Relaxed structures: RuNiAl2

A uniaxial stress strained RuNiAl2 along [001]. Positive strain is tensile. The atoms and the rest of the lattice relaxed, so that the only stress is the imposed one.

RuNiAl2 (P4mm), relaxed in LDA (Quantum ESPRESSO):
{"group": "P4mm", "cell": {"a": 2.944, "c": 16.895}, "sites": [["Al", "1a", 0, 0, 0.1612], ["Al", "1a", 0, 0, 0.332], ["Al", "1a", 0, 0, 0.5033], ["Al", "1a", 0, 0, 0.6688], ["Al", "1a", 0, 0, 0.8361], ["Al", "1a", 0, 0, 0.9985], ["Ni", "1b", 0.5, 0.5, 0.076], ["Ni", "1b", 0.5, 0.5, 0.5867], ["Ni", "1b", 0.5, 0.5, 0.9205], ["Ru", "1b", 0.5, 0.5, 0.243], ["Ru", "1b", 0.5, 0.5, 0.4208], ["Ru", "1b", 0.5, 0.5, 0.753]]}

RuNiAl2 (P4mm), relaxed in TPSS (VASP):
{"group": "P4mm", "cell": {"a": 2.981, "c": 17.11}, "sites": [["Al", "1a", 0, 0, 0.1614], ["Al", "1a", 0, 0, 0.332], ["Al", "1a", 0, 0, 0.5031], ["Al", "1a", 0, 0, 0.6691], ["Al", "1a", 0, 0, 0.8359], ["Al", "1a", 0, 0, 0.9985], ["Ni", "1b", 0.5, 0.5, 0.0762], ["Ni", "1b", 0.5, 0.5, 0.5866], ["Ni", "1b", 0.5, 0.5, 0.9203], ["Ru", "1b", 0.5, 0.5, 0.2431], ["Ru", "1b", 0.5, 0.5, 0.4208], ["Ru", "1b", 0.5, 0.5, 0.7529]]}

RuNiAl2 (P4mm), relaxed in RPBE (SIESTA):
{"group": "P4mm", "cell": {"a": 3.015, "c": 17.301}, "sites": [["Al", "1a", 0, 0, 0.163], ["Al", "1a", 0, 0, 0.3322], ["Al", "1a", 0, 0, 0.5019], ["Al", "1a", 0, 0, 0.6693], ["Al", "1a", 0, 0, 0.8349], ["Al", "1a", 0, 0, 0.9987], ["Ni", "1b", 0.5, 0.5, 0.077], ["Ni", "1b", 0.5, 0.5, 0.5863], ["Ni", "1b", 0.5, 0.5, 0.9199], ["Ru", "1b", 0.5, 0.5, 0.2438], ["Ru", "1b", 0.5, 0.5, 0.4205], ["Ru", "1b", 0.5, 0.5, 0.7526]]}

RuNiAl2 (P4mm), +0.5% uniaxial strain along [001], relaxed in PBE (VASP):
{"group": "P4mm", "cell": {"a": 2.995, "c": 17.289}, "sites": [["Al", "1a", 0, 0, 0.1623], ["Al", "1a", 0, 0, 0.3321], ["Al", "1a", 0, 0, 0.5024], ["Al", "1a", 0, 0, 0.6693], ["Al", "1a", 0, 0, 0.8353], ["Al", "1a", 0, 0, 0.9986], ["Ni", "1b", 0.5, 0.5, 0.0764], ["Ni", "1b", 0.5, 0.5, 0.5865], ["Ni", "1b", 0.5, 0.5, 0.9202], ["Ru", "1b", 0.5, 0.5, 0.2434], ["Ru", "1b", 0.5, 0.5, 0.4207], ["Ru", "1b", 0.5, 0.5, 0.7528]]}

RuNiAl2 (P4mm), +0.5% uniaxial strain along [001], relaxed in TPSS (VASP):
{"group": "P4mm", "cell": {"a": 2.977, "c": 17.197}, "sites": [["Al", "1a", 0, 0, 0.1613], ["Al", "1a", 0, 0, 0.3321], ["Al", "1a", 0, 0, 0.5031], ["Al", "1a", 0, 0, 0.6691], ["Al", "1a", 0, 0, 0.8359], ["Al", "1a", 0, 0, 0.9985], ["Ni", "1b", 0.5, 0.5, 0.0763], ["Ni", "1b", 0.5, 0.5, 0.5866], ["Ni", "1b", 0.5, 0.5, 0.9203], ["Ru", "1b", 0.5, 0.5, 0.2432], ["Ru", "1b", 0.5, 0.5, 0.4207], ["Ru", "1b", 0.5, 0.5, 0.7529]]}

RuNiAl2 (P4mm), +0.5% uniaxial strain along [001], relaxed in RPBE (SIESTA):
{"group": "P4mm", "cell": {"a": 3.011, "c": 17.388}, "sites": [["Al", "1a", 0, 0, 0.163], ["Al", "1a", 0, 0, 0.3322], ["Al", "1a", 0, 0, 0.5019], ["Al", "1a", 0, 0, 0.6693], ["Al", "1a", 0, 0, 0.8348], ["Al", "1a", 0, 0, 0.9987], ["Ni", "1b", 0.5, 0.5, 0.077], ["Ni", "1b", 0.5, 0.5, 0.5863], ["Ni", "1b", 0.5, 0.5, 0.9199], ["Ru", "1b", 0.5, 0.5, 0.2439], ["Ru", "1b", 0.5, 0.5, 0.4205], ["Ru", "1b", 0.5, 0.5, 0.7525]]}

RuNiAl2 (P4mm), +1% uniaxial strain along [001], relaxed in PBE (VASP):
{"group": "P4mm", "cell": {"a": 2.991, "c": 17.376}, "sites": [["Al", "1a", 0, 0, 0.1623], ["Al", "1a", 0, 0, 0.3321], ["Al", "1a", 0, 0, 0.5024], ["Al", "1a", 0, 0, 0.6693], ["Al", "1a", 0, 0, 0.8353], ["Al", "1a", 0, 0, 0.9986], ["Ni", "1b", 0.5, 0.5, 0.0764], ["Ni", "1b", 0.5, 0.5, 0.5865], ["Ni", "1b", 0.5, 0.5, 0.9202], ["Ru", "1b", 0.5, 0.5, 0.2434], ["Ru", "1b", 0.5, 0.5, 0.4207], ["Ru", "1b", 0.5, 0.5, 0.7528]]}

RuNiAl2 (P4mm), +1% uniaxial strain along [001], relaxed in TPSS (VASP):
{"group": "P4mm", "cell": {"a": 2.973, "c": 17.282}, "sites": [["Al", "1a", 0, 0, 0.1613], ["Al", "1a", 0, 0, 0.3321], ["Al", "1a", 0, 0, 0.5032], ["Al", "1a", 0, 0, 0.6691], ["Al", "1a", 0, 0, 0.8359], ["Al", "1a", 0, 0, 0.9985], ["Ni", "1b", 0.5, 0.5, 0.0763], ["Ni", "1b", 0.5, 0.5, 0.5866], ["Ni", "1b", 0.5, 0.5, 0.9202], ["Ru", "1b", 0.5, 0.5, 0.2432], ["Ru", "1b", 0.5, 0.5, 0.4207], ["Ru", "1b", 0.5, 0.5, 0.7529]]}

RuNiAl2 (P4mm), +1% uniaxial strain along [001], relaxed in RPBE (SIESTA):
{"group": "P4mm", "cell": {"a": 3.006, "c": 17.474}, "sites": [["Al", "1a", 0, 0, 0.1629], ["Al", "1a", 0, 0, 0.3323], ["Al", "1a", 0, 0, 0.5019], ["Al", "1a", 0, 0, 0.6693], ["Al", "1a", 0, 0, 0.8348], ["Al", "1a", 0, 0, 0.9987], ["Ni", "1b", 0.5, 0.5, 0.077], ["Ni", "1b", 0.5, 0.5, 0.5863], ["Ni", "1b", 0.5, 0.5, 0.9199], ["Ru", "1b", 0.5, 0.5, 0.2439], ["Ru", "1b", 0.5, 0.5, 0.4204], ["Ru", "1b", 0.5, 0.5, 0.7525]]}

RuNiAl2 (P4mm), +1.5% uniaxial strain along [001], relaxed in PBE (VASP):
{"group": "P4mm", "cell": {"a": 2.986, "c": 17.462}, "sites": [["Al", "1a", 0, 0, 0.1622], ["Al", "1a", 0, 0, 0.3321], ["Al", "1a", 0, 0, 0.5024], ["Al", "1a", 0, 0, 0.6693], ["Al", "1a", 0, 0, 0.8353], ["Al", "1a", 0, 0, 0.9987], ["Ni", "1b", 0.5, 0.5, 0.0765], ["Ni", "1b", 0.5, 0.5, 0.5865], ["Ni", "1b", 0.5, 0.5, 0.9202], ["Ru", "1b", 0.5, 0.5, 0.2434], ["Ru", "1b", 0.5, 0.5, 0.4206], ["Ru", "1b", 0.5, 0.5, 0.7528]]}

RuNiAl2 (P4mm), +1.5% uniaxial strain along [001], relaxed in LDA (Quantum ESPRESSO):
{"group": "P4mm", "cell": {"a": 2.931, "c": 17.15}, "sites": [["Al", "1a", 0, 0, 0.1611], ["Al", "1a", 0, 0, 0.332], ["Al", "1a", 0, 0, 0.5034], ["Al", "1a", 0, 0, 0.6688], ["Al", "1a", 0, 0, 0.8362], ["Al", "1a", 0, 0, 0.9985], ["Ni", "1b", 0.5, 0.5, 0.0761], ["Ni", "1b", 0.5, 0.5, 0.5867], ["Ni", "1b", 0.5, 0.5, 0.9204], ["Ru", "1b", 0.5, 0.5, 0.2431], ["Ru", "1b", 0.5, 0.5, 0.4208], ["Ru", "1b", 0.5, 0.5, 0.753]]}

RuNiAl2 (P4mm), +1.5% uniaxial strain along [001], relaxed in RPBE (SIESTA):
{"group": "P4mm", "cell": {"a": 3.002, "c": 17.561}, "sites": [["Al", "1a", 0, 0, 0.1629], ["Al", "1a", 0, 0, 0.3323], ["Al", "1a", 0, 0, 0.5019], ["Al", "1a", 0, 0, 0.6693], ["Al", "1a", 0, 0, 0.8348], ["Al", "1a", 0, 0, 0.9987], ["Ni", "1b", 0.5, 0.5, 0.0771], ["Ni", "1b", 0.5, 0.5, 0.5863], ["Ni", "1b", 0.5, 0.5, 0.9199], ["Ru", "1b", 0.5, 0.5, 0.244], ["Ru", "1b", 0.5, 0.5, 0.4204], ["Ru", "1b", 0.5, 0.5, 0.7525]]}

RuNiAl2 (P4mm), +1.5% uniaxial strain along [001], other dimensions held, relaxed in PBE (VASP):
{"group": "P4mm", "cell": {"a": 2.999, "c": 17.462}, "sites": [["Al", "1a", 0, 0, 0.1625], ["Al", "1a", 0, 0, 0.3321], ["Al", "1a", 0, 0, 0.5022], ["Al", "1a", 0, 0, 0.6694], ["Al", "1a", 0, 0, 0.8351], ["Al", "1a", 0, 0, 0.9987], ["Ni", "1b", 0.5, 0.5, 0.0765], ["Ni", "1b", 0.5, 0.5, 0.5865], ["Ni", "1b", 0.5, 0.5, 0.9202], ["Ru", "1b", 0.5, 0.5, 0.2435], ["Ru", "1b", 0.5, 0.5, 0.4206], ["Ru", "1b", 0.5, 0.5, 0.7527]]}

RuNiAl2 (P4mm), +1.5% uniaxial strain along [001], other dimensions held, relaxed in RPBE (SIESTA):
{"group": "P4mm", "cell": {"a": 3.015, "c": 17.561}, "sites": [["Al", "1a", 0, 0, 0.1632], ["Al", "1a", 0, 0, 0.3323], ["Al", "1a", 0, 0, 0.5016], ["Al", "1a", 0, 0, 0.6695], ["Al", "1a", 0, 0, 0.8347], ["Al", "1a", 0, 0, 0.9987], ["Ni", "1b", 0.5, 0.5, 0.0771], ["Ni", "1b", 0.5, 0.5, 0.5862], ["Ni", "1b", 0.5, 0.5, 0.9199], ["Ru", "1b", 0.5, 0.5, 0.244], ["Ru", "1b", 0.5, 0.5, 0.4204], ["Ru", "1b", 0.5, 0.5, 0.7525]]}
